Relaxed structures: MgAg2SnSe4

In MgAg2SnSe4, every Mg atom was replaced by Be or Ca. Each began in the structure of MgAg2SnSe4, and the atoms and the lattice relaxed within its symmetry.

MgAg2SnSe4 (I-4), relaxed in LDA:
{"group": "I-4", "cell": {"a": 5.936, "c": 11.704}, "sites": [["Ag", "2a", 0, 0, 0], ["Ag", "2d", 0, 0.5, 0.75], ["Mg", "2b", 0, 0, 0.5], ["Se", "8g", 0.2466, 0.2512, 0.3758], ["Sn", "2c", 0, 0.5, 0.25]]}

CaAg2SnSe4 (I-4), relaxed in LDA:
{"group": "I-4", "cell": {"a": 5.938, "c": 12.505}, "sites": [["Ag", "2a", 0, 0, 0], ["Ag", "2d", 0, 0.5, 0.75], ["Ca", "2b", 0, 0, 0.5], ["Se", "8g", 0.2311, 0.7625, 0.1326], ["Sn", "2c", 0, 0.5, 0.25]]}
